Relaxed structures: Ta2W3MoN6

One point defect at a time was put into Ta2W3MoN6: Mo vacancy; Ta-on-Mo antisite. The perfect cell has 48 atoms. Its lattice was held, and the atoms relaxed.

A neutral Mo vacancy in Ta2W3MoN6 (P3m1), 48-atom cell, relaxed in r2SCAN:
{"group": "P3m1", "cell": {"a": 6.0, "c": 18.699}, "sites": [["Mo", "3d", 0.0297, 0.5148, 0.2112], ["N", "1a", 0, 0, 0.3376], ["N", "1a", 0, 0, 0.6581], ["N", "1a", 0, 0, 0.9916], ["N", "1c", "2/3", "1/3", 0.1684], ["N", "1c", "2/3", "1/3", 0.4931], ["N", "1c", "2/3", "1/3", 0.8251], ["N", "3d", 0.1558, 0.3115, 0.4879], ["N", "3d", 0.1655, 0.3309, 0.1584], ["N", "3d", 0.166, 0.3321, 0.8229], ["N", "3d", 0.5021, 0.0041, 0.6531], ["N", "3d", 0.5034, 0.0068, 0.3173], ["N", "3d", 0.5057, 0.0113, 0.9931], ["Ta", "1a", 0, 0, 0.8863], ["Ta", "1c", "2/3", "1/3", 0.7189], ["Ta", "3d", 0.002, 0.501, 0.8872], ["Ta", "3d", 0.1687, 0.3373, 0.7173], ["W", "1a", 0, 0, 0.554], ["W", "1c", "2/3", "1/3", 0.0623], ["W", "1c", "2/3", "1/3", 0.3861], ["W", "3d", 0.0149, 0.5075, 0.5487], ["W", "3d", 0.1663, 0.3327, 0.0543], ["W", "3d", 0.1734, 0.3469, 0.3824]]}

A neutral Mo vacancy in Ta2W3MoN6 (P3m1), 48-atom cell, relaxed in PBEsol:
{"group": "P3m1", "cell": {"a": 5.96, "c": 18.675}, "sites": [["Mo", "3d", 0.0253, 0.5127, 0.2115], ["N", "1a", 0, 0, 0.336], ["N", "1a", 0, 0, 0.6575], ["N", "1a", 0, 0, 0.992], ["N", "1c", "2/3", "1/3", 0.1675], ["N", "1c", "2/3", "1/3", 0.4912], ["N", "1c", "2/3", "1/3", 0.8246], ["N", "3d", 0.1576, 0.3152, 0.488], ["N", "3d", 0.1661, 0.3322, 0.1585], ["N", "3d", 0.1666, 0.3332, 0.8233], ["N", "3d", 0.5013, 0.0027, 0.6536], ["N", "3d", 0.5029, 0.0058, 0.3173], ["N", "3d", 0.5059, 0.0119, 0.9937], ["Ta", "1a", 0, 0, 0.8864], ["Ta", "1c", "2/3", "1/3", 0.7185], ["Ta", "3d", 0.0011, 0.5006, 0.8874], ["Ta", "3d", 0.1681, 0.3362, 0.7176], ["W", "1a", 0, 0, 0.5533], ["W", "1c", "2/3", "1/3", 0.0617], ["W", "1c", "2/3", "1/3", 0.3849], ["W", "3d", 0.0088, 0.5044, 0.549], ["W", "3d", 0.1664, 0.3328, 0.0543], ["W", "3d", 0.1729, 0.3457, 0.3823]]}

A neutral Ta-on-Mo antisite in Ta2W3MoN6 (P3m1), 48-atom cell, relaxed in r2SCAN:
{"group": "P3m1", "cell": {"a": 6.0, "c": 18.699}, "sites": [["Mo", "3d", 0.0092, 0.5046, 0.2205], ["N", "1a", 0, 0, 0.3154], ["N", "1a", 0, 0, 0.655], ["N", "1a", 0, 0, 0.9895], ["N", "1c", "2/3", "1/3", 0.1652], ["N", "1c", "2/3", "1/3", 0.495], ["N", "1c", "2/3", "1/3", 0.8282], ["N", "3d", 0.1659, 0.3318, 0.4881], ["N", "3d", 0.1667, 0.3334, 0.8207], ["N", "3d", 0.1765, 0.353, 0.156], ["N", "3d", 0.5056, 0.0112, 0.6556], ["N", "3d", 0.5057, 0.0115, 0.3258], ["N", "3d", 0.5096, 0.0191, 0.9924], ["Ta", "1a", 0, 0, 0.2064], ["Ta", "1a", 0, 0, 0.8827], ["Ta", "1c", "2/3", "1/3", 0.7229], ["Ta", "3d", 0.008, 0.504, 0.8868], ["Ta", "3d", 0.168, 0.3359, 0.7155], ["W", "1a", 0, 0, 0.5506], ["W", "1c", "2/3", "1/3", 0.0604], ["W", "1c", "2/3", "1/3", 0.3898], ["W", "3d", 0.0097, 0.5049, 0.5516], ["W", "3d", 0.1612, 0.3225, 0.3823], ["W", "3d", 0.1668, 0.3335, 0.051]]}

A neutral Ta-on-Mo antisite in Ta2W3MoN6 (P3m1), 48-atom cell, relaxed in PBEsol:
{"group": "P3m1", "cell": {"a": 5.96, "c": 18.675}, "sites": [["Mo", "3d", 0.0032, 0.5016, 0.2195], ["N", "1a", 0, 0, 0.3194], ["N", "1a", 0, 0, 0.654], ["N", "1a", 0, 0, 0.9906], ["N", "1c", "2/3", "1/3", 0.163], ["N", "1c", "2/3", "1/3", 0.493], ["N", "1c", "2/3", "1/3", 0.8271], ["N", "3d", 0.1668, 0.3336, 0.8214], ["N", "3d", 0.169, 0.3381, 0.489], ["N", "3d", 0.1758, 0.3515, 0.1563], ["N", "3d", 0.5034, 0.0069, 0.6556], ["N", "3d", 0.505, 0.0099, 0.3245], ["N", "3d", 0.5086, 0.0172, 0.9923], ["Ta", "1a", 0, 0, 0.2105], ["Ta", "1a", 0, 0, 0.8834], ["Ta", "1c", "2/3", "1/3", 0.7218], ["Ta", "3d", 0.0067, 0.5034, 0.8866], ["Ta", "3d", 0.1667, 0.3334, 0.716], ["W", "1a", 0, 0, 0.5491], ["W", "1c", "2/3", "1/3", 0.0586], ["W", "1c", "2/3", "1/3", 0.3878], ["W", "3d", 0.0034, 0.5017, 0.5516], ["W", "3d", 0.1654, 0.3307, 0.3829], ["W", "3d", 0.1676, 0.3352, 0.0515]]}
